Monoclinic Ta2ZrCN2 from first principles

This crystal was derived from Ta2NbCN2 (Pm; itself made from TaN by substitution) by replacing Nb by Zr.

The geometry is from PBE (420 eV cutoff) under symmetry constraints. Values from the machine-learned potential MACE-MPA-0 follow a separate relaxation.

Computing times, on virtual CPUs of a shared Intel Xeon (Granite Rapids) server
Method | k-points | One run
PBE | 8×12×8 | 3.8 min on 1 CPU
MACE-MPA-0 | n/a | under 1 s on 1 CPU
One run is the wall time to compute the 6-atom cell from scratch, at fixed geometry with those k-points, plus any analysis of its bands, orbitals and charges, which differs between methods.

The density of states is a broadened average over interpolated bands, and can be 20% or more from the value at the Fermi level itself. The formation energy's elemental references include diamond-cubic C.

data_Ta2ZrCN2
_symmetry_space_group_name_H-M 'Pm'
_symmetry_Int_Tables_number 6
_cell_length_a 5.258
_cell_length_b 2.994
_cell_length_c 5.401
_cell_angle_alpha 90
_cell_angle_beta 118.79
_cell_angle_gamma 90
loop_
_atom_site_label
_atom_site_fract_x
_atom_site_fract_y
_atom_site_fract_z
C1 0.3935 0 0.0154
N1 0.623 0 0.6047
N2 0.9937 0 0.3832
Zr1 0.3355 0.5 0.6673
Ta1 0.9862 0 0.9985
Ta2 0.6679 0.5 0.331

Method | Formation energy (eV/atom) | Volume per atom (Å³) | Bulk modulus (GPa) | Density of states at E_F (states/eV per atom)
PBE | −0.913 | 12.42 | n/a | 0.44
MACE-MPA-0 | −0.863 | 12.27 | 245 | n/a

It has no band gap in PBE, and the states at the Fermi level are mainly Ta d and Zr d.

At 0 K, MACE-MPA-0 finds no imaginary vibration in a supercell of 48 atoms.